Relaxed structures from a DFT study of B on Hf's site in HfO2 (P21/c)

They can include metastable forms and reference structures, such as a clean host or a free molecule. Learned potentials proposed many of the starting structures, and made any amorphous part.

A periodic cell (BHf23O48, charge -1), relaxed in r2SCAN:
72
Lattice="5.9776 -5.1817 -5.2301 5.9776 5.1817 -5.2301 3.3847 0 10.4407" pbc="T T T"
O 8.388 0.819 -6.999
Hf 10.176 -0.213 -6.79
Hf 7.251 -2.85 -6.315
Hf 7.249 2.407 -6.303
O 8.971 -1.744 -5.972
O 10.806 1.272 -5.266
O 6.121 3.811 -5.254
O 6.226 -1.293 -5.098
O 11.335 -1.241 -5.095
O 8.08 -3.576 -4.374
O 8.002 1.793 -4.364
Hf 9.803 -2.318 -4.154
Hf 9.739 2.799 -4.17
Hf 6.846 0.201 -3.721
Hf 11.978 0.224 -3.69
O 8.588 -0.868 -3.427
O 5.294 1.274 -2.756
O 10.396 1.347 -2.72
O 5.112 -3.758 -2.56
O 5.836 -1.326 -2.512
O 10.889 -1.315 -2.496
O 5.619 3.723 -2.425
O 7.72 -4.226 -2.082
O 12.746 0.92 -1.87
O 2.506 0.857 -1.809
O 7.607 0.874 -1.817
Hf 4.217 -0.235 -1.553
Hf 9.299 -0.221 -1.525
Hf 14.476 -0.221 -1.512
Hf 6.371 -2.825 -1.137
Hf 6.406 2.366 -1.129
O 3.04 -1.743 -0.808
O 8.127 -1.736 -0.834
O 8.139 3.503 -0.847
O 4.866 1.253 -0.134
O 9.959 1.252 -0.123
O 5.363 -1.276 0.092
O 10.415 -1.269 0.125
O 7.231 -3.585 0.655
O 7.178 1.713 0.786
O 12.275 1.681 0.79
Hf 8.873 -2.398 1.056
Hf 8.883 2.805 1.084
Hf 6.008 0.231 1.502
Hf 11.084 0.208 1.545
O 2.678 -0.614 1.727
O 7.671 -0.931 1.802
O 12.762 -0.891 1.816
B 2.064 0.62 1.813
O 7.7 4.273 1.823
O 9.582 -3.874 2.429
O 9.491 1.336 2.482
O 4.453 1.357 2.478
O 9.983 -1.374 2.734
O 4.873 -1.339 2.724
O 10.054 3.841 2.672
O 6.748 0.882 3.386
Hf 8.444 -0.25 3.715
Hf 3.43 -0.242 3.767
Hf 5.58 -2.834 4.148
Hf 5.592 2.389 4.141
O 7.226 -1.678 4.443
O 7.178 3.564 4.446
O 9.008 -3.816 4.956
O 4.016 1.241 5.085
O 9.108 1.197 5.102
O 4.491 -1.268 5.337
O 6.34 1.705 6.001
Hf 8.077 -2.482 6.319
Hf 8.063 2.866 6.309
Hf 5.194 0.203 6.742
O 6.876 -0.92 7.034

A periodic cell (BHf23O48, charge +1), relaxed in r2SCAN:
72
Lattice="5.9776 -5.1817 -5.2301 5.9776 5.1817 -5.2301 3.3847 0 10.4407" pbc="T T T"
O 8.434 0.769 -7.028
Hf 10.257 -0.237 -6.83
Hf 7.379 2.258 -6.387
Hf 7.34 -2.819 -6.316
O 8.998 -1.75 -6
O 10.803 1.266 -5.291
O 6.193 -1.306 -5.099
O 11.343 -1.248 -5.138
O 6.081 5.062 -5.045
O 8.082 -3.55 -4.374
O 7.974 1.824 -4.392
Hf 9.826 -2.334 -4.153
Hf 9.736 2.808 -4.159
Hf 6.856 0.194 -3.715
Hf 11.936 0.228 -3.745
O 8.604 -0.863 -3.456
O 5.261 1.229 -2.756
O 10.38 1.348 -2.74
O 5.116 -3.763 -2.579
O 5.81 -1.322 -2.502
O 10.924 -1.326 -2.508
O 5.647 3.673 -2.485
O 7.701 -4.245 -2.095
O 12.698 0.906 -1.891
O 2.506 0.864 -1.807
O 7.603 0.856 -1.841
Hf 14.369 -0.195 -1.651
Hf 9.306 -0.232 -1.551
Hf 4.215 -0.229 -1.515
Hf 6.379 -2.826 -1.144
Hf 6.422 2.345 -1.132
O 8.148 3.462 -0.857
O 3.032 -1.755 -0.816
O 8.134 -1.738 -0.837
O 4.864 1.25 -0.121
O 9.953 1.223 -0.14
O 5.357 -1.283 0.111
O 10.456 -1.301 0.088
O 7.236 -3.593 0.649
O 7.179 1.677 0.786
O 12.255 1.673 0.805
Hf 8.872 -2.41 1.037
Hf 8.869 2.756 1.085
Hf 6.006 0.203 1.518
Hf 11.072 0.16 1.491
O 2.689 -0.607 1.706
O 7.685 -0.95 1.82
O 12.753 -0.933 1.813
B 2.033 0.61 1.789
O 7.672 4.254 1.763
O 9.544 -3.886 2.46
O 9.526 1.273 2.459
O 4.473 1.361 2.498
O 10.013 -1.394 2.724
O 4.865 -1.338 2.75
O 10.003 3.789 2.786
O 6.754 0.841 3.42
Hf 8.449 -0.272 3.703
Hf 3.403 -0.246 3.769
Hf 5.605 2.368 4.122
Hf 5.554 -2.827 4.155
O 7.273 -1.759 4.446
O 7.404 3.414 4.451
O 9.015 -3.924 5.049
O 4.039 1.226 5.089
O 9.147 1.299 5.087
O 4.472 -1.292 5.378
O 6.294 1.697 6.053
Hf 8.002 -2.419 6.394
Hf 7.947 2.763 6.372
Hf 5.131 0.173 6.779
O 6.823 -0.922 7.064

A periodic cell (BHf23O48, charge +3), relaxed in r2SCAN:
72
Lattice="5.9776 -5.1817 -5.2301 5.9776 5.1817 -5.2301 3.3847 0 10.4407" pbc="T T T"
O 8.566 0.906 -7.078
Hf 10.154 -0.274 -6.732
Hf 7.336 2.381 -6.342
O 8.982 -1.781 -5.908
O 10.845 1.308 -5.403
O 6.261 -1.206 -5.184
O 11.372 -1.213 -5.157
O 6.378 3.911 -4.879
O 8.092 1.643 -4.485
Hf 9.743 2.774 -4.18
Hf 9.966 -2.269 -4.123
Hf 6.891 0.199 -3.728
Hf 12.058 0.283 -3.742
B 6.938 4.173 -3.6
O 8.576 -0.993 -3.396
O 6.803 -4.276 -3.214
O 10.451 1.347 -2.779
O 5.476 -3.917 -2.732
O 5.322 1.321 -2.738
O 5.76 -1.34 -2.552
O 5.987 3.8 -2.568
O 10.983 -1.291 -2.544
O 7.629 -4.071 -2.037
O 7.685 0.909 -1.877
O 12.78 0.982 -1.895
O 2.481 0.926 -1.781
Hf 4.17 -0.171 -1.566
Hf 9.384 -0.182 -1.561
Hf 14.458 -0.111 -1.525
Hf 6.511 2.317 -1.085
Hf 6.395 -2.614 -1.02
O 3.046 -1.693 -0.788
O 8.138 -1.609 -0.793
O 8.127 3.554 -0.763
O 10.028 1.293 -0.153
O 4.872 1.298 -0.12
O 5.343 -1.217 0.11
O 10.507 -1.227 0.06
O 7.255 -3.481 0.67
O 12.388 1.692 0.728
O 7.219 1.712 0.776
Hf 8.92 -2.32 1.017
Hf 8.908 2.853 1.103
Hf 6.011 0.245 1.51
Hf 11.169 0.251 1.467
O 7.678 -0.898 1.816
O 7.741 4.342 1.829
O 2.34 -1.025 1.864
O 12.862 -0.934 1.886
O 9.57 -3.803 2.383
O 4.401 1.364 2.437
O 9.619 1.353 2.455
O 10.034 -1.278 2.639
O 4.802 -1.285 2.689
O 10.028 3.896 2.785
O 6.764 0.948 3.354
Hf 8.461 -0.147 3.648
Hf 3.355 -0.215 3.686
Hf 10.595 -2.727 3.949
Hf 5.577 -2.769 4.112
Hf 5.605 2.413 4.123
O 7.246 -1.597 4.426
O 7.361 3.537 4.459
O 9.141 -3.74 4.942
O 3.996 1.28 5.011
O 9.127 1.304 5.07
O 4.482 -1.235 5.331
O 6.305 1.722 5.988
Hf 8.068 -2.318 6.183
Hf 8.014 2.76 6.285
Hf 5.139 0.218 6.719
O 6.837 -0.864 7.024

A periodic cell (BHf23O48, atomic moments summing to 0.9 μB), relaxed in r2SCAN:
72
Lattice="5.9776 -5.1817 -5.2301 5.9776 5.1817 -5.2301 3.3847 0 10.4407" pbc="T T T"
O 8.542 0.875 -7.076
Hf 10.225 -0.342 -6.767
Hf 7.298 -2.825 -6.352
Hf 7.395 2.322 -6.37
O 8.965 -1.743 -5.931
O 10.913 1.218 -5.511
O 6.175 -1.158 -5.12
O 11.268 -1.307 -5.023
O 6.117 4.5 -4.826
O 7.657 -3.719 -4.457
O 8.102 1.698 -4.45
B 6.349 -4.441 -4.32
Hf 9.879 2.699 -4.25
Hf 9.738 -2.426 -4.085
Hf 4.715 2.876 -4.086
Hf 6.883 0.223 -3.71
Hf 12.013 0.189 -3.725
O 8.531 -0.979 -3.376
O 5.531 -3.995 -3.107
O 5.319 1.225 -2.759
O 10.417 1.283 -2.8
O 5.752 -1.413 -2.515
O 10.893 -1.356 -2.487
O 5.641 3.644 -2.351
O 7.631 0.844 -1.823
O 2.537 0.907 -1.827
O 12.692 0.853 -1.819
O 7.698 -4.33 -1.614
Hf 4.236 -0.228 -1.527
Hf 9.349 -0.239 -1.527
Hf 14.43 -0.183 -1.517
Hf 6.532 -2.862 -1.179
Hf 6.45 2.31 -1.057
O 3.055 -1.723 -0.794
O 8.177 -1.717 -0.782
O 8.146 3.417 -0.789
O 4.83 1.236 -0.09
O 9.979 1.251 -0.147
O 5.404 -1.27 0.079
O 10.484 -1.254 0.113
O 7.178 1.69 0.833
O 12.291 1.711 0.784
O 7.142 -3.42 0.852
Hf 8.881 -2.368 1.096
Hf 8.892 2.794 1.101
Hf 5.978 0.194 1.531
Hf 11.119 0.2 1.495
O 3.02 -0.875 1.839
O 7.72 -0.861 1.828
O 12.773 -0.935 1.844
O 7.731 4.303 1.812
O 9.564 -3.859 2.464
O 4.444 1.337 2.531
O 9.583 1.313 2.47
O 4.961 -1.354 2.723
O 10.02 -1.329 2.722
O 10.018 3.836 2.823
O 6.764 0.898 3.41
Hf 8.459 -0.182 3.692
Hf 3.311 -0.186 3.783
Hf 5.573 -2.82 4.144
Hf 5.616 2.378 4.168
O 7.226 -1.65 4.429
O 7.361 3.474 4.452
O 8.956 -3.72 4.939
O 4.07 1.281 5.14
O 9.178 1.405 5.082
O 4.468 -1.263 5.392
O 6.389 1.719 6.037
Hf 8.016 -2.328 6.287
Hf 5.168 0.246 6.748
O 6.814 -0.903 7.067

A periodic cell (BHf23O48, charge +2, atomic moments summing to 0.9 μB), relaxed in r2SCAN:
72
Lattice="5.9776 -5.1817 -5.2301 5.9776 5.1817 -5.2301 3.3847 0 10.4407" pbc="T T T"
O 8.48 0.868 -7.041
Hf 10.182 -0.189 -6.771
Hf 7.327 2.387 -6.317
O 8.981 -1.799 -5.913
O 10.833 1.286 -5.318
O 6.259 -1.217 -5.168
O 11.376 -1.207 -5.163
O 6.385 3.971 -4.873
O 8.091 1.651 -4.476
Hf 9.749 2.767 -4.164
Hf 9.962 -2.266 -4.146
Hf 6.886 0.207 -3.731
Hf 12.056 0.275 -3.725
B 6.959 4.375 -3.575
O 7.047 -4.399 -3.384
O 8.595 -0.962 -3.416
O 10.455 1.346 -2.742
O 5.33 1.364 -2.733
O 5.122 -3.747 -2.59
O 5.805 -1.28 -2.544
O 10.986 -1.294 -2.537
O 5.97 3.879 -2.549
O 7.64 -4.155 -2.12
O 7.682 0.915 -1.867
O 12.807 0.999 -1.907
O 2.481 0.917 -1.782
Hf 4.18 -0.179 -1.56
Hf 9.362 -0.199 -1.56
Hf 14.484 -0.109 -1.524
Hf 6.347 -2.698 -1.102
Hf 6.509 2.349 -1.104
O 3.047 -1.693 -0.781
O 8.128 -1.663 -0.845
O 8.134 3.561 -0.752
O 4.88 1.289 -0.133
O 10.006 1.28 -0.139
O 5.355 -1.246 0.091
O 10.486 -1.238 0.063
O 7.271 -3.548 0.593
O 12.356 1.683 0.734
O 7.212 1.717 0.768
Hf 8.891 -2.343 0.985
Hf 8.905 2.85 1.107
Hf 6.014 0.238 1.488
Hf 11.137 0.247 1.482
O 7.673 -0.914 1.8
O 7.737 4.326 1.844
O 2.379 -1.092 1.904
O 12.834 -0.923 1.878
O 9.577 -3.812 2.364
O 4.402 1.357 2.421
O 9.584 1.358 2.464
O 10.006 -1.287 2.639
O 4.836 -1.292 2.692
O 10.04 3.894 2.782
O 6.762 0.939 3.347
Hf 3.381 -0.226 3.687
Hf 8.445 -0.172 3.668
Hf 10.604 -2.709 3.947
Hf 5.59 -2.779 4.134
Hf 5.625 2.413 4.123
O 7.241 -1.607 4.44
O 7.374 3.545 4.46
O 9.132 -3.73 4.928
O 4.034 1.272 5.008
O 9.12 1.304 5.082
O 4.492 -1.24 5.339
O 6.337 1.73 5.99
Hf 8.087 -2.381 6.258
Hf 8.046 2.813 6.306
Hf 5.17 0.223 6.719
O 6.858 -0.875 7.032

A periodic cell (BHf23O48, charge +1), relaxed in r2SCAN:
72
Lattice="5.9776 -5.1817 -5.2301 5.9776 5.1817 -5.2301 3.3847 0 10.4407" pbc="T T T"
O 8.425 0.829 -7.024
Hf 10.206 -0.125 -6.793
Hf 7.322 2.379 -6.312
O 8.965 -1.821 -5.906
O 10.85 1.266 -5.267
O 6.257 -1.226 -5.156
O 11.366 -1.214 -5.167
O 6.404 3.978 -4.895
O 8.1 1.63 -4.488
Hf 9.944 -2.273 -4.159
Hf 9.752 2.767 -4.152
Hf 6.883 0.211 -3.729
Hf 12.046 0.273 -3.715
B 7.007 4.464 -3.608
O 7.182 -4.395 -3.524
O 8.6 -0.95 -3.414
O 10.455 1.349 -2.719
O 5.337 1.391 -2.735
O 5.97 3.939 -2.567
O 4.994 -3.664 -2.514
O 5.829 -1.264 -2.535
O 10.981 -1.295 -2.533
O 7.623 -4.182 -2.133
O 7.682 0.93 -1.867
O 12.811 1.006 -1.909
O 2.482 0.901 -1.786
Hf 4.189 -0.196 -1.551
Hf 9.351 -0.2 -1.556
Hf 14.491 -0.112 -1.532
Hf 6.342 -2.75 -1.139
Hf 6.504 2.378 -1.118
O 3.046 -1.703 -0.781
O 8.125 -1.666 -0.846
O 8.128 3.576 -0.733
O 4.885 1.286 -0.146
O 9.995 1.279 -0.13
O 5.35 -1.254 0.094
O 10.483 -1.24 0.068
O 7.283 -3.572 0.58
O 12.343 1.679 0.746
O 7.206 1.719 0.758
Hf 8.882 -2.353 0.977
Hf 8.903 2.852 1.108
Hf 6.012 0.235 1.476
Hf 11.12 0.243 1.494
O 7.673 -0.919 1.801
O 2.393 -1.17 1.936
O 12.826 -0.916 1.877
O 7.727 4.315 1.854
O 9.584 -3.823 2.357
O 4.413 1.358 2.41
O 9.56 1.356 2.465
O 9.996 -1.303 2.647
O 4.847 -1.285 2.702
O 10.041 3.886 2.773
O 6.766 0.94 3.344
Hf 3.355 -0.214 3.663
Hf 8.441 -0.185 3.679
Hf 10.606 -2.72 3.961
Hf 5.586 -2.773 4.147
Hf 5.63 2.411 4.123
O 7.236 -1.609 4.448
O 7.378 3.554 4.464
O 9.106 -3.731 4.914
O 4.047 1.274 5
O 9.116 1.302 5.088
O 4.492 -1.243 5.347
O 6.351 1.738 5.99
Hf 8.101 -2.418 6.297
Hf 8.068 2.849 6.314
Hf 5.191 0.224 6.713
O 6.873 -0.876 7.034

A periodic cell (BHf47O96, charge -1), relaxed in r2SCAN:
144
Lattice="-4.249 10.3634 -5.2171 -4.249 -10.3634 -5.2171 -6.8419 0 10.4537" pbc="T T T"
O -8.825 -1.457 -7.645
O -6.743 0.958 -7.292
O -6.854 -4.296 -7.035
Hf -10.22 -0.202 -6.789
Hf -8.065 -2.809 -6.326
Hf -8.088 2.366 -6.347
O -6.325 -1.679 -6.046
O -6.327 3.457 -6.036
O -4.588 -8.985 -5.463
O -4.495 -3.924 -5.339
O -9.606 1.249 -5.274
O -4.468 1.237 -5.335
O -4.479 6.388 -5.33
O -9.111 -1.255 -5.074
O -7.231 1.605 -4.545
O -7.286 -3.463 -4.415
O -7.279 6.886 -4.415
Hf -5.589 2.791 -4.154
Hf -5.528 -7.639 -4.119
Hf -10.682 -2.356 -4.136
Hf -5.585 -2.384 -4.119
Hf -5.533 8.051 -4.126
Hf -8.443 -4.973 -3.692
Hf -3.36 -4.968 -3.696
Hf -8.475 0.21 -3.697
Hf -3.329 0.217 -3.658
Hf -8.46 5.407 -3.699
Hf -3.362 5.397 -3.701
O -6.738 -6.067 -3.405
O -11.856 -0.862 -3.397
O -6.762 -0.894 -3.4
O -6.784 4.251 -3.405
O -10.029 -3.846 -2.719
O -4.924 -3.841 -2.728
O -10.035 1.336 -2.704
O -4.933 1.327 -2.737
O -4.929 6.453 -2.747
O -5.08 -8.913 -2.572
O -4.395 -6.475 -2.494
O -9.555 -1.328 -2.47
O -4.452 -1.335 -2.488
O -9.562 3.841 -2.485
O -4.44 3.836 -2.503
O -7.721 -4.305 -1.799
O -2.597 -4.292 -1.815
O -12.836 0.879 -1.793
O -7.702 0.904 -1.833
O -2.62 0.88 -1.808
O -7.719 6.051 -1.812
Hf -6.006 -5.41 -1.538
Hf -11.13 -0.206 -1.51
Hf -6.003 -0.217 -1.524
Hf -5.997 4.963 -1.534
Hf -8.903 -2.805 -1.081
Hf -3.776 -2.803 -1.065
Hf -8.889 2.375 -1.087
Hf -3.777 2.379 -1.082
Hf -8.885 7.561 -1.081
O -7.189 -6.893 -0.787
O -12.291 -1.722 -0.793
O -7.203 -1.707 -0.793
O -2.162 -1.65 -0.778
O -7.189 3.471 -0.792
O -2.104 3.502 -0.798
O -7.198 8.658 -0.783
O -10.498 -3.889 -0.094
O -5.364 -3.936 -0.111
O -10.458 1.27 -0.103
O -5.364 1.263 -0.122
O -10.464 6.44 -0.107
O -5.356 6.441 -0.123
O -4.859 -6.462 0.104
O -9.99 -6.415 0.129
O -4.902 -1.257 0.124
O -9.988 -1.246 0.143
O -9.968 3.939 0.132
O -4.878 3.934 0.117
O -8.158 -8.635 0.81
O -8.165 -3.473 0.809
O -8.151 1.718 0.807
O -3.058 1.726 0.806
O -8.151 6.911 0.815
O -13.292 -3.395 0.864
O -13.217 1.611 0.876
Hf -6.442 -7.563 1.091
Hf -11.569 -2.362 1.077
Hf -6.445 -2.381 1.091
Hf -6.433 2.819 1.088
Hf -11.493 2.865 1.102
Hf -9.34 -4.965 1.541
Hf -9.323 0.232 1.531
Hf -4.226 0.223 1.525
Hf -9.32 5.433 1.554
O -12.658 -0.606 1.745
O -7.629 -6.063 1.833
O -7.633 -0.884 1.818
O -2.539 -0.861 1.8
B -13.276 0.627 1.829
O -12.723 4.303 1.821
O -7.617 4.318 1.816
O -5.791 -3.859 2.496
O -10.894 -3.837 2.5
O -5.814 1.337 2.487
O -10.87 1.367 2.513
O -10.907 6.535 2.509
O -5.322 -1.346 2.725
O -5.302 3.848 2.73
O -10.403 3.869 2.738
O -10.39 9.045 2.695
O -10.424 -6.534 2.753
O -10.465 -1.335 2.759
O -8.589 -4.32 3.43
O -8.592 0.862 3.429
O -3.522 0.853 3.422
O -8.593 6.054 3.441
Hf -12.004 -5.412 3.722
Hf -6.878 -5.411 3.708
Hf -6.866 -0.219 3.699
Hf -11.993 4.962 3.719
Hf -6.878 4.982 3.698
Hf -11.908 -0.243 3.796
Hf -4.646 2.368 4.13
Hf -9.816 -8.029 4.155
Hf -9.757 -2.831 4.155
Hf -9.747 2.385 4.151
Hf -9.81 7.608 4.162
O -8.061 -1.714 4.425
O -8.037 3.46 4.418
O -8.063 -6.913 4.476
O -6.218 1.263 5.096
O -10.933 9.004 5.215
O -5.741 -1.251 5.326
O -10.83 -6.437 5.36
O -10.838 -1.272 5.373
O -10.851 3.89 5.351
O -9.013 -3.47 6.027
O -9.009 1.718 6.036
Hf -7.3 -2.363 6.315
Hf -7.294 2.809 6.315
Hf -5.08 0.216 6.74
O -8.471 4.319 7.026
O -8.479 -0.886 7.061
O -6.628 1.329 7.688
Hf -7.706 -0.217 8.979

A periodic cell (BHf47O96, charge +1), relaxed in r2SCAN:
144
Lattice="-4.249 10.3634 -5.2171 -4.249 -10.3634 -5.2171 -6.8419 0 10.4537" pbc="T T T"
O -8.376 -0.181 -10.231
O -8.828 -1.474 -7.673
O -6.751 0.956 -7.314
O -6.847 -4.311 -7.03
Hf -10.205 -0.191 -6.784
Hf -8.05 -2.801 -6.324
Hf -8.067 2.375 -6.344
O -6.319 -1.683 -6.06
O -6.312 3.48 -6.044
O -4.561 -9.149 -5.354
O -4.461 1.262 -5.353
O -4.43 6.582 -5.355
O -4.473 -3.97 -5.332
O -9.578 1.243 -5.276
O -9.09 -1.259 -5.086
O -7.21 1.615 -4.554
O -7.268 -3.467 -4.419
O -7.287 6.913 -4.372
Hf -5.582 2.822 -4.166
Hf -10.67 -2.353 -4.138
Hf -5.574 -2.392 -4.124
Hf -5.644 8.008 -4.057
Hf -5.586 -7.579 -4.038
Hf -3.351 -4.989 -3.69
Hf -8.45 -4.95 -3.695
Hf -8.447 0.211 -3.704
Hf -3.376 0.237 -3.711
Hf -8.474 5.382 -3.682
Hf -3.341 5.427 -3.695
O -6.738 -6.048 -3.39
O -11.863 -0.88 -3.377
O -6.73 -0.899 -3.401
O -6.777 4.261 -3.402
O -4.939 1.339 -2.753
O -4.937 6.434 -2.758
O -10.015 -3.848 -2.717
O -4.899 -3.825 -2.718
O -10.011 1.331 -2.707
O -5.079 -8.892 -2.57
O -4.405 -6.446 -2.47
O -9.537 -1.324 -2.48
O -4.403 -1.323 -2.477
O -9.54 3.843 -2.489
O -4.421 3.842 -2.507
O -7.705 -4.285 -1.803
O -2.578 -4.275 -1.808
O -12.799 0.899 -1.8
O -7.681 0.907 -1.845
O -2.646 0.876 -1.835
O -7.711 6.057 -1.807
Hf -6.003 -5.388 -1.504
Hf -11.092 -0.197 -1.512
Hf -5.986 -0.212 -1.526
Hf -5.99 4.963 -1.528
Hf -8.883 -2.791 -1.08
Hf -3.761 -2.791 -1.08
Hf -8.867 2.368 -1.091
Hf -3.789 2.393 -1.085
Hf -8.867 7.571 -1.075
O -7.179 -6.888 -0.779
O -12.277 -1.704 -0.789
O -7.182 -1.693 -0.781
O -1.963 -1.731 -0.76
O -2.035 3.417 -0.812
O -7.176 3.475 -0.785
O -7.187 8.672 -0.771
O -10.482 -3.881 -0.095
O -5.313 -3.924 -0.116
O -10.441 1.276 -0.101
O -5.356 1.264 -0.125
O -10.445 6.439 -0.121
O -5.343 6.444 -0.123
O -4.854 -6.462 0.113
O -9.972 -6.412 0.132
O -4.858 -1.257 0.121
O -9.966 -1.236 0.14
O -9.96 3.933 0.119
O -4.854 3.935 0.112
O -8.144 -8.654 0.813
O -8.138 -3.473 0.805
O -13.284 -3.346 0.845
O -8.131 1.712 0.801
O -3.062 1.736 0.812
O -8.134 6.903 0.816
O -13.205 1.629 0.868
Hf -6.427 -7.571 1.092
Hf -6.429 -2.364 1.099
Hf -11.526 -2.348 1.087
Hf -6.418 2.81 1.088
Hf -11.467 2.854 1.119
Hf -9.318 -4.956 1.539
Hf -9.303 0.236 1.535
Hf -4.234 0.237 1.535
Hf -9.291 5.393 1.5
O -12.644 -0.599 1.73
O -7.614 -6.073 1.834
O -7.619 -0.88 1.83
O -2.566 -0.867 1.818
B -13.291 0.624 1.805
O -12.705 4.302 1.836
O -7.587 4.302 1.825
O -5.782 -3.861 2.487
O -10.878 -3.836 2.5
O -5.809 1.337 2.503
O -10.856 1.368 2.511
O -10.847 6.49 2.474
O -5.317 -1.339 2.744
O -5.271 3.846 2.733
O -10.379 3.866 2.729
O -10.398 -6.536 2.763
O -10.457 -1.332 2.755
O -10.426 9.002 2.811
O -8.571 -4.322 3.423
O -8.583 0.868 3.439
O -3.503 0.863 3.425
O -8.542 6.032 3.416
Hf -11.989 -5.43 3.716
Hf -6.853 -5.396 3.692
Hf -6.865 -0.223 3.722
Hf -11.976 4.992 3.702
Hf -6.805 4.953 3.703
Hf -11.912 -0.238 3.776
Hf -9.723 2.396 4.142
Hf -4.628 2.358 4.139
Hf -9.654 7.49 4.072
Hf -9.725 -7.998 4.159
Hf -9.747 -2.842 4.154
O -8.045 -1.735 4.421
O -8.018 3.471 4.422
O -8.045 -6.907 4.472
O -6.21 1.265 5.121
O -10.857 3.985 5.333
O -10.828 -6.526 5.387
O -10.847 -1.27 5.359
O -5.741 -1.255 5.377
O -9 -3.49 6.024
O -9.015 1.744 6.045
Hf -7.294 -2.397 6.31
Hf -7.286 2.818 6.314
Hf -5.061 0.223 6.761
O -8.498 -0.886 6.996
O -8.451 4.345 7.018
O -6.63 1.338 7.733
Hf -7.795 -0.19 8.827

A periodic cell (BHf47O96, charge +3), relaxed in r2SCAN:
144
Lattice="-4.249 10.3634 -5.2171 -4.249 -10.3634 -5.2171 -6.8419 0 10.4537" pbc="T T T"
B -7.53 -1.049 -8.788
O -7.654 0.91 -8.389
O -8.993 1.263 -7.924
O -8.472 -1.397 -7.75
O -6.855 1.075 -7.182
O -6.84 -4.281 -7.042
Hf -10.272 -0.266 -6.695
Hf -8.019 -2.869 -6.225
Hf -8.093 2.527 -6.158
O -6.363 -1.655 -5.95
O -6.364 3.523 -5.933
O -4.473 -8.972 -5.464
O -4.548 1.228 -5.373
O -4.498 -3.92 -5.33
O -9.614 1.263 -5.342
O -4.485 6.426 -5.319
O -9.127 -1.278 -5.11
O -7.258 1.649 -4.451
O -7.259 -3.512 -4.404
O -7.289 6.857 -4.415
Hf -5.557 -7.538 -4.216
Hf -10.689 -2.386 -4.09
Hf -5.564 -2.384 -4.106
Hf -5.571 2.802 -4.098
Hf -5.614 7.92 -4.114
Hf -8.479 -4.999 -3.677
Hf -3.345 -4.984 -3.682
Hf -8.461 0.182 -3.677
Hf -3.357 0.201 -3.694
Hf -3.369 5.376 -3.686
Hf -8.487 5.391 -3.64
O -6.765 -6.086 -3.396
O -11.884 -0.891 -3.36
O -6.763 -0.919 -3.36
O -6.793 4.257 -3.356
O -10.038 -3.86 -2.694
O -4.9 -3.866 -2.711
O -10.028 1.305 -2.716
O -4.917 1.317 -2.719
O -4.942 6.499 -2.685
O -4.468 -6.546 -2.487
O -9.555 -1.345 -2.478
O -4.421 -1.35 -2.479
O -4.45 3.841 -2.482
O -9.589 3.829 -2.449
O -7.725 -4.303 -1.807
O -2.575 -4.301 -1.82
O -7.7 0.874 -1.815
O -2.596 0.897 -1.832
O -7.727 6.067 -1.786
O -12.868 0.884 -1.73
Hf -6.045 -5.392 -1.526
Hf -11.142 -0.214 -1.501
Hf -5.994 -0.237 -1.503
Hf -6.023 4.949 -1.498
Hf -8.894 -2.804 -1.069
Hf -3.773 -2.824 -1.076
Hf -8.876 2.346 -1.092
Hf -3.798 2.368 -1.08
Hf -8.926 7.544 -1.057
O -12.303 -1.719 -0.755
O -7.182 -1.715 -0.762
O -1.993 -1.712 -0.752
O -7.195 3.452 -0.77
O -2.1 3.518 -0.781
O -7.2 8.655 -0.757
O -7.2 -6.884 -0.745
O -12.362 3.365 -0.624
O -10.476 -3.915 -0.09
O -5.344 -3.931 -0.107
O -5.327 1.242 -0.099
O -10.491 1.273 -0.094
O -10.471 6.42 -0.087
O -5.354 6.418 -0.074
O -9.994 -6.44 0.112
O -9.992 -1.263 0.135
O -4.838 -1.274 0.14
O -4.876 3.897 0.128
O -4.897 -6.44 0.168
O -9.966 3.936 0.154
O -8.172 -8.685 0.82
O -8.14 -3.499 0.814
O -8.164 1.696 0.811
O -2.965 1.656 0.782
O -8.149 6.908 0.821
Hf -6.487 -7.589 1.13
Hf -11.549 -2.435 1.069
Hf -6.43 -2.392 1.105
Hf -6.439 2.789 1.104
Hf -11.373 2.883 1.14
Hf -9.329 -4.972 1.528
Hf -9.323 0.199 1.526
Hf -4.187 0.202 1.534
Hf -9.291 5.436 1.553
O -7.636 -0.909 1.836
O -7.607 4.301 1.825
O -7.679 -6.136 1.906
O -12.996 -1.033 1.893
O -2.446 -0.921 1.883
O -12.77 4.162 1.888
O -10.887 -3.865 2.505
O -5.817 -3.883 2.529
O -10.962 1.315 2.468
O -5.742 1.304 2.498
O -10.896 6.5 2.522
O -10.453 -6.521 2.694
O -10.541 -1.341 2.715
O -10.387 3.85 2.745
O -5.302 3.828 2.737
O -5.299 -1.347 2.753
O -10.445 9.039 2.833
O -8.606 -4.351 3.447
O -8.623 0.844 3.414
O -3.384 0.904 3.406
O -8.566 6.072 3.421
Hf -11.996 -5.371 3.697
Hf -6.907 -5.429 3.741
Hf -11.982 -0.267 3.721
Hf -6.886 -0.238 3.712
Hf -11.983 4.954 3.729
Hf -6.86 4.953 3.704
Hf -9.86 -7.946 4.003
Hf -4.649 2.361 4.142
Hf -9.762 -2.835 4.164
Hf -9.775 2.345 4.152
Hf -9.749 7.531 4.157
O -8.071 -1.729 4.448
O -8.073 3.456 4.412
O -6.221 1.245 5.079
O -10.817 -6.424 5.325
O -10.849 -1.27 5.337
O -5.764 -1.277 5.388
O -10.863 3.9 5.355
O -10.695 9.062 5.615
O -9.011 -3.511 6.033
O -9.049 1.7 6.008
O -8.998 6.837 6.02
Hf -7.335 2.807 6.267
Hf -7.327 -2.379 6.355
Hf -5.097 0.186 6.763
O -8.509 4.283 7.049
O -8.49 -0.877 7.066
O -6.656 1.33 7.65
Hf -7.745 -0.15 8.957
